Relaxed structures: CoNiAs

In CoNiAs, a fraction x of the Co atoms was replaced by Pd. Every composition used one cell of 9 atoms with 3 of these sites, and the atoms and the lattice relaxed.

CoNiAs (P-62m), relaxed in AM05 (VASP):
{"group": "P-62m", "cell": {"a": 6.012, "c": 3.344}, "sites": [["As", "1a", 0, 0, 0], ["As", "2d", "1/3", "2/3", 0.5], ["Co", "3f", 0, 0.3936, 0], ["Ni", "3g", 0, 0.739, 0.5]]}

CoNiAs (P-62m), relaxed in TM (VASP):
{"group": "P-62m", "cell": {"a": 6.031, "c": 3.332}, "sites": [["As", "1a", 0, 0, 0], ["As", "2d", "1/3", "2/3", 0.5], ["Co", "3f", 0, 0.3941, 0], ["Ni", "3g", 0, 0.7392, 0.5]]}

CoNiAs (P-62m), relaxed in HSE06 (our DFT code):
{"group": "P-62m", "cell": {"a": 6.028, "c": 3.32}, "sites": [["As", "1a", 0, 0, 0], ["As", "2d", "1/3", "2/3", 0.5], ["Co", "3f", 0, 0.3906, 0], ["Ni", "3g", 0, 0.7373, 0.5]]}

CoNiAs (P-62m), relaxed in HSE12s (our DFT code) (doubtful: the run may have ended in a false, metastable or unconverged electronic or spin state):
{"group": "P-62m", "cell": {"a": 6.056, "c": 3.346}, "sites": [["As", "1a", 0, 0, 0], ["As", "2d", "1/3", "2/3", 0.5], ["Co", "3f", 0, 0.3869, 0], ["Ni", "3g", 0, 0.7408, 0.5]]}

Co2PdNi3As3 (Amm2), relaxed in PBEsol (our DFT code):
{"group": "Amm2", "cell": {"a": 3.403, "b": 10.731, "c": 6.042}, "sites": [["As", "2a", 0, 0, 0.9834], ["As", "4e", 0.5, 0.1777, 0.5064], ["Co", "4d", 0, 0.1945, 0.8038], ["Ni", "2b", 0.5, 0, 0.7298], ["Ni", "4e", 0.5, 0.1264, 0.1341], ["Pd", "2a", 0, 0, 0.3981]]}

Co2PdNi3As3 (Amm2), relaxed in AM05 (VASP):
{"group": "Amm2", "cell": {"a": 3.394, "b": 10.718, "c": 6.038}, "sites": [["As", "2a", 0, 0, 0.9838], ["As", "4e", 0.5, 0.1776, 0.5063], ["Co", "4d", 0, 0.1948, 0.8035], ["Ni", "2b", 0.5, 0, 0.7304], ["Ni", "4e", 0.5, 0.1263, 0.1338], ["Pd", "2a", 0, 0, 0.3986]]}

Co2PdNi3As3 (Amm2), relaxed in TM (VASP):
{"group": "Amm2", "cell": {"a": 3.397, "b": 10.722, "c": 6.051}, "sites": [["As", "2a", 0, 0, 0.9842], ["As", "4e", 0.5, 0.1776, 0.5061], ["Co", "4d", 0, 0.1958, 0.803], ["Ni", "2b", 0.5, 0, 0.7315], ["Ni", "4e", 0.5, 0.1258, 0.1331], ["Pd", "2a", 0, 0, 0.3999]]}

Co2PdNi3As3 (Amm2), relaxed in HSE06 (our DFT code):
{"group": "Amm2", "cell": {"a": 3.388, "b": 10.715, "c": 6.061}, "sites": [["As", "2a", 0, 0, 0.983], ["As", "4e", 0.5, 0.1784, 0.5065], ["Co", "4d", 0, 0.1943, 0.8033], ["Ni", "2b", 0.5, 0, 0.7302], ["Ni", "4e", 0.5, 0.1267, 0.1343], ["Pd", "2a", 0, 0, 0.3984]]}

Co2PdNi3As3 (Amm2), relaxed in HSE12s (our DFT code):
{"group": "Amm2", "cell": {"a": 3.396, "b": 10.64, "c": 6.053}, "sites": [["As", "2a", 0, 0, 0.9826], ["As", "4e", 0.5, 0.1786, 0.5061], ["Co", "4d", 0, 0.1966, 0.804], ["Ni", "2b", 0.5, 0, 0.7319], ["Ni", "4e", 0.5, 0.1244, 0.132], ["Pd", "2a", 0, 0, 0.4012]]}

CoPd2Ni3As3 (Amm2), relaxed in PBEsol (our DFT code):
{"group": "Amm2", "cell": {"a": 3.524, "b": 10.454, "c": 6.294}, "sites": [["As", "2a", 0, 0, 0.0192], ["As", "4e", 0.5, 0.1529, 0.4925], ["Co", "2a", 0, 0, 0.3875], ["Ni", "2b", 0.5, 0, 0.7564], ["Ni", "4e", 0.5, 0.1337, 0.1261], ["Pd", "4d", 0, 0.2006, 0.7999]]}

PdNiAs (P-62m), relaxed in r2SCAN (our DFT code):
{"group": "P-62m", "cell": {"a": 6.172, "c": 3.759}, "sites": [["As", "1a", 0, 0, 0], ["As", "2d", "1/3", "2/3", 0.5], ["Ni", "3g", 0, 0.7511, 0.5], ["Pd", "3f", 0, 0.4119, 0]]}

PdNiAs (P-62m), relaxed in PBEsol (our DFT code):
{"group": "P-62m", "cell": {"a": 6.148, "c": 3.713}, "sites": [["As", "1a", 0, 0, 0], ["As", "2d", "1/3", "2/3", 0.5], ["Ni", "3g", 0, 0.7506, 0.5], ["Pd", "3f", 0, 0.4098, 0]]}

PdNiAs (P-62m), relaxed in TM (VASP):
{"group": "P-62m", "cell": {"a": 6.117, "c": 3.739}, "sites": [["As", "1a", 0, 0, 0], ["As", "2d", "1/3", "2/3", 0.5], ["Ni", "3g", 0, 0.7544, 0.5], ["Pd", "3f", 0, 0.4163, 0]]}

PdNiAs (P-62m), relaxed in HSE06 (our DFT code):
{"group": "P-62m", "cell": {"a": 6.129, "c": 3.741}, "sites": [["As", "1a", 0, 0, 0], ["As", "2d", "1/3", "2/3", 0.5], ["Ni", "3g", 0, 0.7536, 0.5], ["Pd", "3f", 0, 0.4217, 0]]}

PdNiAs (P-62m), relaxed in HSE12s (our DFT code):
{"group": "P-62m", "cell": {"a": 6.111, "c": 3.731}, "sites": [["As", "1a", 0, 0, 0], ["As", "2d", "1/3", "2/3", 0.5], ["Ni", "3g", 0, 0.7539, 0.5], ["Pd", "3f", 0, 0.4235, 0]]}
